Crystal record: CdMg4ZnSe6 (P3m1)

CdMg4ZnSe6 was built from CdZn5O6 (P3m1; itself made from ZnO by substitution) by replacing O by S, then replacing S by Se, then replacing 80% of the Zn by Mg in an ordered pattern.

Our DFT code relaxed the cell in LDA, with our DFT code's soft PAW datasets, plane waves to 420 eV, Gaussian smearing of 0.02 eV. That geometry also served for the hybrid HSE03 (VASP). A copy was also relaxed with the machine-learned potential SevenNet-0.

Computing times, on virtual CPUs of a shared Intel Xeon (Granite Rapids) server
Method | k-points | One run
LDA (our DFT code) | 7×7×1 | 2.1 min on 1 CPU
r2SCAN+D4 (our DFT code) | 7×7×1 | 63 s on 1 CPU
HSE03 (VASP) | 4×4×1 | not given
SevenNet-0 | n/a | under 1 s on 1 CPU
One run is the wall time to compute the 12-atom cell from scratch, at fixed geometry with those k-points, plus any analysis of its bands, orbitals and charges, which differs between methods.

The crystal is trigonal (P3m1). Its primitive cell in fractional coordinates:
a, b, c = 4.135, 4.135, 20.24 Å; α, β, γ = 90°, 90°, 120°
Se 0.6667 0.3333 0.2879
Se 0.3333 0.6667 0.1203
Se 0.6667 0.3333 0.6309
Se 0.3333 0.6667 0.464
Se 0.6667 0.3333 0.9537
Se 0.3333 0.6667 0.7991
Mg 0.6667 0.3333 0.162
Mg 0.3333 0.6667 0.9946
Mg 0.6667 0.3333 0.5052
Mg 0.3333 0.6667 0.6727
Zn 0.6667 0.3333 0.8342
Cd 0.3333 0.6667 0.3359

Mg has 4 Se at 2.53 to 2.56 Å; Zn has 4 Se at 2.42 to 2.49 Å; Cd has 4 Se at 2.58 to 2.59 Å.

At 0 K, LDA finds no imaginary vibration at the zone centre. Its LDA energy of mixing from CdZn5Se6 and CdMg5Se6 in the P3m1 structure is +10 meV/atom.

Property | Method and value
Band gap (eV) | LDA gives 1.43, HSE03 gives 2.50
Formation energy (eV/atom) | LDA gives −1.015, SevenNet-0 gives −1.050
Volume per atom (Å³) | LDA gives 24.97, SevenNet-0 gives 26.95
Bulk modulus (GPa) | LDA gives 54, SevenNet-0 gives 47
Harmonic-mean electron mass (m_e) | LDA gives 0.143
Harmonic-mean hole mass (m_e) | LDA gives 0.44

In LDA the gap is direct; the valence edge is mainly Se p.